Relaxed structures: Ca2Ir3PdGe4

One point defect at a time was put into Ca2Ir3PdGe4: Ir vacancy (4-fold site); O interstitial; B interstitial. The perfect cell has 30 atoms. Its lattice was held, and the atoms relaxed.

A neutral Ir vacancy (4-fold site) in Ca2Ir3PdGe4 (P-4m2), 30-atom cell, relaxed in r2SCAN:
{"group": "C222", "cell": {"a": 5.947, "b": 17.842, "c": 10.25}, "sites": [["Ca", "4k", 0.25, 0.25, 0.2585], ["Ca", "8l", 0.2486, 0.4158, 0.7524], ["Ge", "2c", 0, 0.5, 0.5], ["Ge", "2d", 0, 0, 0.5], ["Ge", "4h", 0, 0.1642, 0.5], ["Ge", "4h", 0, 0.3369, 0.5], ["Ge", "4k", 0.25, 0.25, 0.8635], ["Ge", "8l", 0.2498, 0.0849, 0.1284], ["Ir", "4g", 0, 0.3348, 0], ["Ir", "4k", 0.25, 0.25, 0.6233], ["Ir", "8l", 0.249, 0.0812, 0.3667], ["Pd", "2b", 0, 0.5, 0], ["Pd", "4g", 0, 0.1704, 0]]}

A neutral Ir vacancy (4-fold site) in Ca2Ir3PdGe4 (P-4m2), 30-atom cell, relaxed in PBEsol:
{"group": "C222", "cell": {"a": 5.885, "b": 17.655, "c": 10.314}, "sites": [["Ca", "4k", 0.25, 0.25, 0.2563], ["Ca", "8l", 0.2465, 0.4157, 0.7527], ["Ge", "2c", 0, 0.5, 0.5], ["Ge", "2d", 0, 0, 0.5], ["Ge", "4h", 0, 0.1646, 0.5], ["Ge", "4h", 0, 0.3365, 0.5], ["Ge", "4k", 0.25, 0.25, 0.8634], ["Ge", "8l", 0.2459, 0.0838, 0.1277], ["Ir", "4g", 0, 0.3352, 0], ["Ir", "4k", 0.25, 0.25, 0.6251], ["Ir", "8l", 0.2485, 0.0815, 0.3658], ["Pd", "2b", 0, 0.5, 0], ["Pd", "4g", 0, 0.1706, 0]]}

A neutral O interstitial in Ca2Ir3PdGe4 (P-4m2), 30-atom cell, relaxed in r2SCAN:
31
Lattice="4.2053 -4.2053 0 4.2053 8.4107 0 0 0 10.2499" pbc="T T T"
Pd 2.103 -2.103 0.015
Ge 2.119 0.086 1.28
Ge 6.292 4.119 1.28
Ge 2.103 4.205 1.395
Ca 4.283 -2.129 2.527
Ca 4.128 6.334 2.527
Ca 4.205 2.103 2.623
O 2.103 -2.103 2.766
Ir 2.137 -0.121 3.789
Ir 2.103 4.205 3.813
Ir 6.274 4.326 3.789
Ge 2.129 2.002 5.025
Ge 6.281 2.203 5.025
Ge 0 0 5.058
Ge 4.223 -0.043 5.119
Ge 4.188 4.248 5.119
Ge 2.103 -2.103 5.399
Ir 4.28 -2.149 6.449
Ir 4.205 2.103 6.383
Ir 4.13 6.354 6.449
Ca 2.103 4.205 7.548
Ca 2.106 0.002 7.691
Ca 6.305 4.203 7.691
Ge 4.205 2.103 8.821
Ge 4.191 -2.087 8.883
Ge 4.219 6.292 8.883
Ir 0 0 10.215
Ir 4.216 0.024 10.223
Pd 6.297 2.04 10.18
Pd 2.114 2.165 10.18
Ir 4.194 4.181 10.223

A neutral O interstitial in Ca2Ir3PdGe4 (P-4m2), 30-atom cell, relaxed in PBEsol:
31
Lattice="4.1613 -4.1613 0 4.1613 8.3227 0 0 0 10.3144" pbc="T T T"
Pd 2.081 -2.081 0.015
Ge 2.099 0.077 1.308
Ge 6.224 4.084 1.308
Ge 2.081 4.161 1.403
Ca 4.25 -2.11 2.53
Ca 4.073 6.271 2.53
Ca 4.161 2.081 2.633
O 2.081 -2.081 2.762
Ir 2.123 -0.126 3.804
Ir 2.081 4.161 3.822
Ir 6.2 4.288 3.804
Ge 0 0 5.08
Ge 2.112 1.984 5.051
Ge 6.211 2.177 5.051
Ge 4.186 -0.048 5.16
Ge 4.137 4.209 5.16
Ge 2.081 -2.081 5.421
Ir 4.161 2.081 6.434
Ir 4.249 -2.135 6.502
Ir 4.074 6.297 6.502
Ca 2.081 4.161 7.616
Ca 2.089 -0.005 7.747
Ca 6.234 4.167 7.747
Ge 4.149 -2.068 8.932
Ge 4.161 2.081 8.871
Ge 4.174 6.229 8.932
Pd 6.231 2.028 10.247
Pd 2.092 2.134 10.247
Ir 0 0 10.285
Ir 4.173 0.023 10.287
Ir 4.15 4.139 10.287

A neutral B interstitial in Ca2Ir3PdGe4 (P-4m2), 30-atom cell, relaxed in r2SCAN:
31
Lattice="4.2053 -4.2053 0 4.2053 8.4107 0 0 0 10.2499" pbc="T T T"
Ir 8.343 4.205 0.106
Ge 2.097 0.062 1.265
Ge 6.178 4.143 1.265
Ge 6.24 0 1.392
B 8.343 4.205 2.232
Ca 4.063 -1.681 2.57
Ca 4.137 2.103 2.643
Ca 4.212 5.886 2.57
Ir 1.5 0.049 3.667
Ir 6.776 4.156 3.667
Ir 6.239 0 3.873
Ge 6.241 6.308 4.899
Ge 3.929 0.068 4.978
Ge 4.346 4.138 4.976
Ge 1.907 2.092 5.133
Ge 6.367 2.113 5.133
Ge 8.343 4.205 5.565
Ir 4.137 2.104 6.321
Ir 3.959 -1.955 6.448
Ir 4.316 6.159 6.447
Ca 6.24 0 7.507
Ca 2.025 0.058 7.733
Ca 6.25 4.148 7.733
Ge 4.138 2.103 8.77
Ge 4.148 -2.109 8.88
Ge 4.128 6.314 8.879
Ir 4.173 0.026 10.196
Pd 6.212 2.055 10.189
Pd 2.064 2.15 10.191
Ir 4.103 4.18 10.197
Pd 6.24 6.308 10.195

A neutral B interstitial in Ca2Ir3PdGe4 (P-4m2), 30-atom cell, relaxed in PBEsol:
31
Lattice="4.1613 -4.1613 0 4.1613 8.3227 0 0 0 10.3144" pbc="T T T"
Ir 8.256 4.161 0.102
Ge 2.08 0.072 1.291
Ge 6.109 4.089 1.29
Ge 6.175 0 1.407
B 8.256 4.162 2.229
Ca 4.018 -1.663 2.576
Ca 4.171 5.824 2.575
Ca 4.094 2.081 2.664
Ir 1.469 0.063 3.685
Ir 6.72 4.098 3.684
Ir 6.175 0 3.886
Ge 6.175 6.242 4.894
Ge 3.879 0.07 4.991
Ge 4.31 4.092 4.989
Ge 1.869 2.082 5.184
Ge 6.32 2.08 5.185
Ge 8.256 4.161 5.606
Ir 4.094 2.082 6.364
Ir 3.879 -1.918 6.502
Ir 4.31 6.079 6.503
Ca 6.174 0 7.559
Ca 1.992 0.07 7.795
Ca 6.197 4.091 7.796
Ge 4.094 2.08 8.813
Ge 4.095 -2.086 8.929
Ge 4.093 6.247 8.929
Pd 2.038 2.129 10.25
Ir 4.129 0.029 10.258
Pd 6.15 2.033 10.25
Ir 4.06 4.132 10.258
Pd 6.175 6.242 10.28
